Relaxed structures: Ga4SeS3

In Ga4SeS3, one Ga atom in 16 (site 3 of 4) was replaced by Si, Ge or Cd. All runs used one cell of 32 atoms, in which the atoms and the lattice relaxed.

Ga4SeS3 (P3m1), relaxed in PBE+D3(BJ) (GPAW):
{"group": "P3m1", "cell": {"a": 3.652, "c": 15.669}, "sites": [["Ga", "1a", 0, 0, 0.667], ["Ga", "1a", 0, 0, 0.8234], ["Ga", "1c", "2/3", "1/3", 0.1739], ["Ga", "1c", "2/3", "1/3", 0.3306], ["S", "1a", 0, 0, 0.1049], ["S", "1a", 0, 0, 0.3992], ["S", "1c", "2/3", "1/3", 0.5981], ["Se", "1c", "2/3", "1/3", 0.9028]]}

Si substituting for Ga (site 3 of 4) in Ga4SeS3 (P3m1), 1 in 16, spin-polarized, relaxed in PBE+D3(BJ) (GPAW):
{"group": "P3m1", "cell": {"a": 7.31, "c": 15.536}, "sites": [["Ga", "1a", 0, 0, 0.8185], ["Ga", "1b", "1/3", "2/3", 0.1738], ["Ga", "1b", "1/3", "2/3", 0.3321], ["Ga", "3d", 0.009, 0.5045, 0.8241], ["Ga", "3d", 0.0119, 0.5059, 0.667], ["Ga", "3d", 0.3328, 0.1664, 0.3316], ["Ga", "3d", 0.3334, 0.1667, 0.1735], ["S", "1a", 0, 0, 0.1042], ["S", "1a", 0, 0, 0.4013], ["S", "1b", "1/3", "2/3", 0.5911], ["S", "3d", 0.0001, 0.5001, 0.1041], ["S", "3d", 0.3172, 0.1586, 0.6015], ["S", "3d", 0.5005, 0.001, 0.4012], ["Se", "1b", "1/3", "2/3", 0.9099], ["Se", "3d", 0.3309, 0.1655, 0.8997], ["Si", "1a", 0, 0, 0.6611]]}

Ge substituting for Ga (site 3 of 4) in Ga4SeS3 (P3m1), 1 in 16, spin-polarized, relaxed in PBE+D3(BJ) (GPAW):
{"group": "P3m1", "cell": {"a": 7.328, "c": 15.632}, "sites": [["Ga", "1a", 0, 0, 0.8249], ["Ga", "1b", "1/3", "2/3", 0.1737], ["Ga", "1b", "1/3", "2/3", 0.3309], ["Ga", "3d", 0.3336, 0.1668, 0.174], ["Ga", "3d", 0.3338, 0.1669, 0.3312], ["Ga", "3d", 0.5001, 0.0002, 0.6679], ["Ga", "3d", 0.5006, 0.0013, 0.8244], ["Ge", "1a", 0, 0, 0.6587], ["S", "1a", 0, 0, 0.1054], ["S", "1a", 0, 0, 0.3995], ["S", "1b", "1/3", "2/3", 0.5988], ["S", "3d", 0.0002, 0.5001, 0.3996], ["S", "3d", 0.3463, 0.1731, 0.5955], ["S", "3d", 0.5002, 0.0004, 0.105], ["Se", "1b", "1/3", "2/3", 0.9026], ["Se", "3d", 0.3347, 0.1673, 0.9044]]}

Cd substituting for Ga (site 3 of 4) in Ga4SeS3 (P3m1), 1 in 16, spin-polarized, relaxed in PBE+D3(BJ) (GPAW):
{"group": "P3m1", "cell": {"a": 7.37, "c": 15.402}, "sites": [["Cd", "1a", 0, 0, 0.6677], ["Ga", "1a", 0, 0, 0.8326], ["Ga", "1b", "1/3", "2/3", 0.1726], ["Ga", "1b", "1/3", "2/3", 0.3324], ["Ga", "3d", 0.3335, 0.1668, 0.3329], ["Ga", "3d", 0.3337, 0.1669, 0.1732], ["Ga", "3d", 0.5027, 0.0054, 0.8229], ["Ga", "3d", 0.5052, 0.0103, 0.6626], ["S", "1a", 0, 0, 0.1047], ["S", "1a", 0, 0, 0.4007], ["S", "1b", "1/3", "2/3", 0.6024], ["S", "3d", 0.0006, 0.5003, 0.4008], ["S", "3d", 0.3465, 0.1733, 0.592], ["S", "3d", 0.5001, 0.0001, 0.1041], ["Se", "1b", "1/3", "2/3", 0.8988], ["Se", "3d", 0.3388, 0.1694, 0.9074]]}
